Computed properties of Ti4TaMo3C6 (P1)

This crystal was built from Ti2Ta2C3 (C2/m) by replacing 75% of the Ta by Mo in an ordered pattern.

Method
Structure relaxed by r2SCAN in a DFT program. Relaxed separately: the hybrid HSE06 and PBEsol.

Computing times, on virtual CPUs of a shared AMD EPYC server
Method | k-points | One run
r2SCAN | 7×7×7 | 5 min on 4 CPUs
PBEsol | 7×7×7 | 4.5 min on 1 CPU
HISS+SOC | 7×7×7 | 22 min on 16 CPUs
HSE06 | 7×7×7 | 5.8 min on 16 CPUs
One run is the wall time to compute the 14-atom cell from scratch, at fixed geometry with those k-points, plus any analysis of its bands, orbitals and charges, which differs between methods.

The formation energy's elemental references include diamond-cubic C. HSE06 tends to make a metal's bands too wide and its moments too large, so a GGA is often nearer to measurement. The density of states is a broadened average over interpolated bands, and can be 20% or more from the value at the Fermi level itself.

Structure
The crystal is triclinic (P1). Its primitive cell in POSCAR format:
Ti4TaMo3C6
1.0
5.0453 1.5418 0.0341
-1.0058 3.0852 5.2181
-1.0052 -3.0841 5.2177
C Ti Mo Ta
6 4 3 1
Direct
0.9998 0.0011 0.9996
0.9992 0.501 0.5017
0.5007 0.2454 0.4976
0.5003 0.7472 0.9953
0.4985 0.7533 0.5018
0.5003 0.2529 0.0039
0.2673 0.1186 0.2524
0.2687 0.6178 0.7525
0.7317 0.8835 0.7465
0.7333 0.3801 0.2497
0.7467 0.8675 0.2394
0.7497 0.3655 0.741
0.2531 0.1348 0.7616
0.2505 0.6313 0.2568

Properties
Method | Formation energy (eV/atom) | Volume per atom (Å³) | Density of states within 0.4 eV of E_F (states/eV per atom)
r2SCAN | −0.665 | 11.62 | 0.42
HSE06 | −0.654 | 11.43 | 0.31
PBEsol | −0.628 | 11.38 | 0.43

It has no band gap in r2SCAN, and the states at the Fermi level are mainly Ti d and Mo d. It has none in HISS+SOC or HSE06 either.

Stability
At 0 K, the machine-learned potential PET-MAD-S 1.6 finds no imaginary vibration in a supercell of 28 atoms.